Relaxed structures: ZnFe2HfO6

Shear strain was applied to ZnFe2HfO6 between [0001] and [11-20]. The strain is the decrease of the right angle between them, in hundredths of a radian. Only the atoms relaxed in the strained cells.

ZnFe2HfO6 (R3), +0.75% shear strain between [0001] and [11-20], spin-polarized, relaxed in PBE:
10
Lattice="-4.6882 -0.0176 -3.0069 -4.6979 -2.6216 1.5034 -4.6784 2.5864 1.5034" pbc="T T T"
O -7.758 -1.075 -1.599
O -5.381 0.85 -1.347
O -5.396 -1.619 -0.077
O -7.744 1.873 -0.102
Hf -13.928 -0.053 -0.001
Fe -10.954 -0.036 -0.001
Zn -6.975 -0.03 0
Fe -3.919 -0.013 -0.001
O -5.38 0.718 1.429
O -7.755 -0.896 1.7

ZnFe2HfO6 (R3), +1.5% shear strain between [0001] and [11-20], spin-polarized, relaxed in PBE:
10
Lattice="-4.6882 -0.0352 -3.0069 -4.7077 -2.6392 1.5034 -4.6686 2.5689 1.5034" pbc="T T T"
O -7.764 -1.109 -1.6
O -5.376 0.832 -1.346
O -5.407 -1.636 -0.077
O -7.736 1.841 -0.101
Hf -13.928 -0.107 -0.003
Fe -10.953 -0.071 -0.002
Zn -6.976 -0.06 0
Fe -3.919 -0.026 -0.002
O -5.374 0.701 1.432
O -7.758 -0.929 1.698

ZnFe2HfO6 (R3), +2.25% shear strain between [0001] and [11-20], spin-polarized, relaxed in PBE:
10
Lattice="-4.6882 -0.0527 -3.0069 -4.7175 -2.6568 1.5034 -4.6589 2.5513 1.5034" pbc="T T T"
O -7.77 -1.143 -1.6
O -5.37 0.814 -1.344
O -5.417 -1.653 -0.077
O -7.728 1.808 -0.1
Hf -13.928 -0.16 -0.004
Fe -10.952 -0.107 -0.003
Zn -6.977 -0.089 0
Fe -3.919 -0.039 -0.003
O -5.367 0.685 1.435
O -7.761 -0.961 1.697
